Relaxed structures: NiCO3

One point defect at a time was put into NiCO3: Ni vacancy; H interstitial. The perfect cell has 40 atoms. Its lattice was held, and the atoms relaxed.

A neutral Ni vacancy in NiCO3 (R-3c), 40-atom cell, spin-polarized, relaxed in PBEsol (VASP):
{"group": "R-3", "cell": {"a": 9.149, "c": 14.478}, "sites": [["C", "6c", 0, 0, 0.2517], ["C", "18f", 0.0013, 0.5064, 0.7545], ["Ni", "3b", 0, 0, 0.5], ["Ni", "9d", 0, 0.5, 0.5], ["Ni", "9e", 0, 0.5, 0], ["O", "18f", 0.0031, 0.8601, 0.7473], ["O", "18f", 0.0037, 0.3651, 0.7487], ["O", "18f", 0.0217, 0.1893, 0.5834], ["O", "18f", 0.0227, 0.8285, 0.0981]]}

A neutral H interstitial in NiCO3 (R-3c), 40-atom cell, spin-polarized, relaxed in PBEsol (VASP):
41
Lattice="0 -5.2823 4.826 4.5746 2.6411 4.826 -4.5746 2.6411 4.826" pbc="T T T"
O 0.694 -1.166 3.535
C 0.136 -0.035 3.584
O 0.719 1.092 3.558
O -1.212 0.024 3.777
H -1.181 0.641 4.706
O -1.075 1.277 5.843
O -0.653 -3.772 6.022
C -0.004 -2.652 6.006
O 1.289 -2.649 5.994
O -0.655 -1.532 6.003
O -3.003 0.199 6.042
O 1.619 0.191 5.98
C -2.399 1.326 6.018
C 2.263 1.313 6.01
O 3.557 1.325 6.044
O 1.615 2.433 6.011
O -2.986 2.453 6.054
Ni 0.006 -0.025 7.222
O -1.639 -2.468 8.413
O 2.944 -2.454 8.422
O -3.581 -1.348 8.427
C -2.289 -1.346 8.414
O 1.004 -1.336 8.419
C 2.295 -1.336 8.416
O -1.639 -0.227 8.4
O 2.936 -0.213 8.41
O 0.663 1.495 8.411
O -1.277 2.609 8.39
C 0.016 2.617 8.416
O 0.664 3.737 8.443
Ni 0.016 -2.601 9.604
Ni 4.551 -2.646 9.626
Ni -2.264 1.288 9.625
Ni 2.254 1.245 9.659
O -0.659 -1.138 10.842
C -0.02 -0.014 10.833
O 1.27 -0.017 10.823
O -0.667 1.104 10.832
Ni -2.254 -1.309 12.029
Ni 2.264 -1.322 12.008
Ni -0.036 2.597 12.04
